Relaxed structures: SnSbAs2

In SnSbAs2, every Sb atom was replaced by P, Pb or Bi. Each began in the structure of SnSbAs2, and the atoms and the lattice relaxed within its symmetry.

SnSbAs2 (R3m), relaxed in rVV10 (our DFT code):
{"group": "R3m", "cell": {"a": 4.061, "c": 23.237}, "sites": [["As", "3a", 0, 0, 0.5879], ["As", "3a", 0, 0, 0.7546], ["Sb", "3a", 0, 0, 0.1896], ["Sn", "3a", 0, 0, 0.0244]]}

SnSbAs2 (R3m), relaxed in LDA (VASP):
{"group": "R3m", "cell": {"a": 3.922, "c": 21.639}, "sites": [["As", "3a", 0, 0, 0.5918], ["As", "3a", 0, 0, 0.7599], ["Sb", "3a", 0, 0, 0.186], ["Sn", "3a", 0, 0, 0.0189]]}

SnSbAs2 (R3m), relaxed in BEEF-vdW (VASP):
{"group": "R3m", "cell": {"a": 4.041, "c": 23.721}, "sites": [["As", "3a", 0, 0, 0.5866], ["As", "3a", 0, 0, 0.7536], ["Sb", "3a", 0, 0, 0.1903], ["Sn", "3a", 0, 0, 0.026]]}

SnPAs2 (R3m), relaxed in BEEF-vdW (VASP):
{"group": "R3m", "cell": {"a": 3.645, "c": 25.777}, "sites": [["As", "3a", 0, 0, 0.2406], ["As", "3a", 0, 0, 0.4224], ["P", "3a", 0, 0, 0.8049], ["Sn", "3a", 0, 0, 0.9757]]}

SnPAs2 (R3m), relaxed in r2SCAN+rVV10 (our DFT code):
{"group": "R3m", "cell": {"a": 3.63, "c": 23.947}, "sites": [["As", "3a", 0, 0, 0.2405], ["As", "3a", 0, 0, 0.4206], ["P", "3a", 0, 0, 0.806], ["Sn", "3a", 0, 0, 0.9764]]}

SnPbAs2 (R3m), relaxed in rVV10 (our DFT code):
{"group": "R3m", "cell": {"a": 4.104, "c": 22.359}, "sites": [["As", "3a", 0, 0, 0.2368], ["As", "3a", 0, 0, 0.3963], ["Pb", "3a", 0, 0, 0.8204], ["Sn", "3a", 0, 0, 0.9899]]}

SnPbAs2 (R3m), relaxed in LDA (VASP):
{"group": "R3m", "cell": {"a": 3.942, "c": 21.706}, "sites": [["As", "3a", 0, 0, 0.6019], ["As", "3a", 0, 0, 0.7609], ["Pb", "3a", 0, 0, 0.1815], ["Sn", "3a", 0, 0, 0.0122]]}

SnPbAs2 (R3m), relaxed in BEEF-vdW (VASP):
{"group": "R3m", "cell": {"a": 4.1, "c": 22.422}, "sites": [["As", "3a", 0, 0, 0.6055], ["As", "3a", 0, 0, 0.7635], ["Pb", "3a", 0, 0, 0.1782], ["Sn", "3a", 0, 0, 0.0094]]}

SnBiAs2 (R3m), relaxed in LDA (VASP):
{"group": "R3m", "cell": {"a": 3.981, "c": 22.015}, "sites": [["As", "3a", 0, 0, 0.5956], ["As", "3a", 0, 0, 0.7557], ["Bi", "3a", 0, 0, 0.1866], ["Sn", "3a", 0, 0, 0.0186]]}

SnBiAs2 (R3m), relaxed in BEEF-vdW (VASP):
{"group": "R3m", "cell": {"a": 4.115, "c": 23.94}, "sites": [["As", "3a", 0, 0, 0.2494], ["As", "3a", 0, 0, 0.41], ["Bi", "3a", 0, 0, 0.8092], ["Sn", "3a", 0, 0, 0.9748]]}

SnBiAs2 (R3m), relaxed in r2SCAN+rVV10 (our DFT code):
{"group": "R3m", "cell": {"a": 4.012, "c": 22.908}, "sites": [["As", "3a", 0, 0, 0.248], ["As", "3a", 0, 0, 0.4076], ["Bi", "3a", 0, 0, 0.8104], ["Sn", "3a", 0, 0, 0.9774]]}

SnPbAs2 (R3m), held on the lattice of SnSbAs2, relaxed in rVV10 (our DFT code):
{"group": "R3m", "cell": {"a": 4.061, "c": 23.237}, "sites": [["As", "3a", 0, 0, 0.2358], ["As", "3a", 0, 0, 0.3931], ["Pb", "3a", 0, 0, 0.8231], ["Sn", "3a", 0, 0, 0.9915]]}

SnPbAs2 (R3m), held on the lattice of SnSbAs2, relaxed in LDA (VASP):
{"group": "R3m", "cell": {"a": 3.921, "c": 21.651}, "sites": [["As", "3a", 0, 0, 0.6018], ["As", "3a", 0, 0, 0.7608], ["Pb", "3a", 0, 0, 0.1816], ["Sn", "3a", 0, 0, 0.0123]]}

SnPbAs2 (R3m), held on the lattice of SnSbAs2, relaxed in BEEF-vdW (VASP):
{"group": "R3m", "cell": {"a": 4.041, "c": 23.716}, "sites": [["As", "3a", 0, 0, 0.2353], ["As", "3a", 0, 0, 0.3897], ["Pb", "3a", 0, 0, 0.8263], ["Sn", "3a", 0, 0, 0.9922]]}

SnPbAs2 (R3m), held on the lattice of SnSbAs2, relaxed in r2SCAN+rVV10 (our DFT code):
{"group": "R3m", "cell": {"a": 3.953, "c": 22.624}, "sites": [["As", "3a", 0, 0, 0.2382], ["As", "3a", 0, 0, 0.3946], ["Pb", "3a", 0, 0, 0.8213], ["Sn", "3a", 0, 0, 0.9895]]}
